Tetragonal La2CoIn5Ga5 from first principles

This crystal was built from La2NiIn5Ga5 (I-4m2; itself made from Ce2NiGa10 by substitution) by replacing Ni by Co.

Method
Structure relaxed by PBE in a DFT program. Relaxed separately: the machine-learned potential PET-OMat-S and r2SCAN.

Computing times, on virtual CPUs of a shared Intel Xeon (Granite Rapids) server
Method | k-points | One run
PBE | 7×7×7 | 4.3 min on 2 CPUs
r2SCAN | 7×7×7 | 2 min on 4 CPUs
PET-OMat-S | n/a | under 1 s on 1 CPU
One run is the wall time to compute the 13-atom cell from scratch, at fixed geometry with those k-points, plus any analysis of its bands, orbitals and charges, which differs between methods.

The density of states is a broadened average over interpolated bands, and can be 20% or more from the value at the Fermi level itself. The properties listed below are for a state with no moment on Co.

Structure
data_La2CoIn5Ga5
_symmetry_space_group_name_H-M 'I-4m2'
_symmetry_Int_Tables_number 119
_cell_length_a 4.541
_cell_length_b 4.541
_cell_length_c 30.021
_cell_angle_alpha 90
_cell_angle_beta 90
_cell_angle_gamma 90
loop_
_atom_site_label
_atom_site_fract_x
_atom_site_fract_y
_atom_site_fract_z
Co1 0 0 0.5
Ga1 0.5 0 0.25
Ga2 0 0.5 0.0417
Ga3 0.5 0 0.0416
In1 0 0 0.1901
In2 0 0.5 0.25
In3 0 0 0.0972
La1 0 0 0.3792

Stability
At 0 K, PET-OMat-S finds no imaginary vibration in a supercell of 52 atoms.

Properties
Property | Method and value
Formation energy (eV/atom) | PBE gives −0.269, PET-OMat-S gives −0.279, r2SCAN gives −0.329
Volume per atom (Å³) | PBE gives 23.81, PET-OMat-S gives 23.89, r2SCAN gives 22.97
Bulk modulus (GPa) | PET-OMat-S gives 43
Density of states within 0.4 eV of E_F (states/eV per atom) | PBE gives 0.39, r2SCAN gives 0.30

It has no band gap in PBE.